Relaxed structures: CaLa2Zn

In CaLa2Zn, every Zn atom was replaced by Mg, Cu or Ga. Each began in the structure of CaLa2Zn, and the atoms and the lattice relaxed within its symmetry.

CaLa2Cu (P4mm), relaxed in PBEsol:
{"group": "P4mm", "cell": {"a": 3.596, "c": 8.86}, "sites": [["Ca", "1a", 0, 0, 0.0048], ["Cu", "1b", 0.5, 0.5, 0.2059], ["La", "1a", 0, 0, 0.3931], ["La", "1b", 0.5, 0.5, 0.6708]]}

CaLa2Ga (P4mm), relaxed in PBEsol:
{"group": "P4mm", "cell": {"a": 3.642, "c": 9.123}, "sites": [["Ca", "1a", 0, 0, 0.9988], ["Ga", "1b", 0.5, 0.5, 0.1949], ["La", "1a", 0, 0, 0.3992], ["La", "1b", 0.5, 0.5, 0.6817]]}

CaLa2Mg (P4mm), held on the lattice of CaLa2Zn, relaxed in r2SCAN:
{"group": "P4mm", "cell": {"a": 3.704, "c": 9.373}, "sites": [["Ca", "1a", 0, 0, 0.9749], ["La", "1a", 0, 0, 0.4265], ["La", "1b", 0.5, 0.5, 0.6772], ["Mg", "1b", 0.5, 0.5, 0.196]]}

CaLa2Mg (P4mm), held on the lattice of CaLa2Zn, relaxed in PBEsol:
{"group": "P4mm", "cell": {"a": 3.642, "c": 9.048}, "sites": [["Ca", "1a", 0, 0, 0.971], ["La", "1a", 0, 0, 0.4296], ["La", "1b", 0.5, 0.5, 0.6784], ["Mg", "1b", 0.5, 0.5, 0.1955]]}
